Relaxed structures: Co3Cu3Sn2

In Co3Cu3Sn2, every Sn atom was replaced by Al, Sb or Bi. Each began in the structure of Co3Cu3Sn2, and the atoms and the lattice relaxed within its symmetry.

Co3Cu3Bi2 (Amm2), held on the lattice of Co3Cu3Sn2, spin-polarized, relaxed in PBEsol (VASP):
{"group": "Amm2", "cell": {"a": 4.226, "b": 5.339, "c": 9.153}, "sites": [["Bi", "2a", 0, 0, 0.3403], ["Bi", "2b", 0.5, 0, 0.6689], ["Co", "2a", 0, 0, 0.8408], ["Co", "4e", 0.5, 0.2365, 0.9211], ["Cu", "2b", 0.5, 0, 0.1522], ["Cu", "4d", 0, 0.2219, 0.0777]]}
